Relaxed structures: ZrTi3Si4

In ZrTi3Si4, every Zr atom was replaced by V, Nb or Ta. Each began in the structure of ZrTi3Si4, and the atoms and the lattice relaxed within its symmetry.

TaTi3Si4 (Pmmm), held on the lattice of ZrTi3Si4, relaxed in PBEsol (VASP):
{"group": "Pmmm", "cell": {"a": 3.685, "b": 4.26, "c": 7.641}, "sites": [["Si", "2q", 0, 0, 0.2508], ["Si", "2t", 0.5, 0.5, 0.254], ["Ta", "1e", 0, 0.5, 0], ["Ti", "1b", 0.5, 0, 0], ["Ti", "1d", 0.5, 0, 0.5], ["Ti", "1g", 0, 0.5, 0.5]]}
